Relaxed structures: FePtNi

Biaxial strain was applied to FePtNi in the (0001) plane. Positive strain is tensile. The atoms and the rest of the lattice relaxed, so that the only stress is the imposed one.

FePtNi (P3m1), -2% biaxial strain in the (0001) plane, spin-polarized, relaxed in PBEsol (Quantum ESPRESSO):
{"group": "P3m1", "cell": {"a": 2.588, "c": 6.333}, "sites": [["Fe", "1b", "1/3", "2/3", 0.6793], ["Ni", "1a", 0, 0, 0.9862], ["Pt", "1c", "2/3", "1/3", 0.3345]]}

FePtNi (P3m1), -1% biaxial strain in the (0001) plane, spin-polarized, relaxed in PBEsol (Quantum ESPRESSO):
{"group": "P3m1", "cell": {"a": 2.614, "c": 6.289}, "sites": [["Fe", "1b", "1/3", "2/3", 0.6794], ["Ni", "1a", 0, 0, 0.986], ["Pt", "1c", "2/3", "1/3", 0.3346]]}

FePtNi (P3m1), +2% biaxial strain in the (0001) plane, other dimensions held, spin-polarized, relaxed in PBEsol (Quantum ESPRESSO):
{"group": "P3m1", "cell": {"a": 2.693, "c": 6.247}, "sites": [["Fe", "1b", "1/3", "2/3", 0.6797], ["Ni", "1a", 0, 0, 0.9851], ["Pt", "1c", "2/3", "1/3", 0.3351]]}
